Relaxed structures: ScCu

In ScCu, every Cu atom was replaced by Mg or Pt. Each began in the structure of ScCu, and the atoms and the lattice relaxed within its symmetry.

ScCu (Pm-3m), relaxed in rVV10 (VASP):
{"group": "Pm-3m", "cell": {"a": 3.264}, "sites": [["Cu", "1a", 0, 0, 0], ["Sc", "1b", 0.5, 0.5, 0.5]]}

ScMg (Pm-3m), relaxed in rVV10 (VASP):
{"group": "Pm-3m", "cell": {"a": 3.579}, "sites": [["Mg", "1a", 0, 0, 0], ["Sc", "1b", 0.5, 0.5, 0.5]]}

ScPt (Pm-3m), relaxed in rVV10 (VASP):
{"group": "Pm-3m", "cell": {"a": 3.324}, "sites": [["Pt", "1a", 0, 0, 0], ["Sc", "1b", 0.5, 0.5, 0.5]]}

ScPt (Pm-3m), held on the lattice of ScCu, relaxed in PBEsol (our DFT code):
{"group": "Pm-3m", "cell": {"a": 3.209}, "sites": [["Pt", "1a", 0, 0, 0], ["Sc", "1b", 0.5, 0.5, 0.5]]}

ScPt (Pm-3m), held on the lattice of ScCu, relaxed in rVV10 (VASP):
{"group": "Pm-3m", "cell": {"a": 3.264}, "sites": [["Pt", "1a", 0, 0, 0], ["Sc", "1b", 0.5, 0.5, 0.5]]}

ScPt (Pm-3m), held on the lattice of ScCu, relaxed in r2SCAN (our DFT code):
{"group": "Pm-3m", "cell": {"a": 3.236}, "sites": [["Pt", "1a", 0, 0, 0], ["Sc", "1b", 0.5, 0.5, 0.5]]}
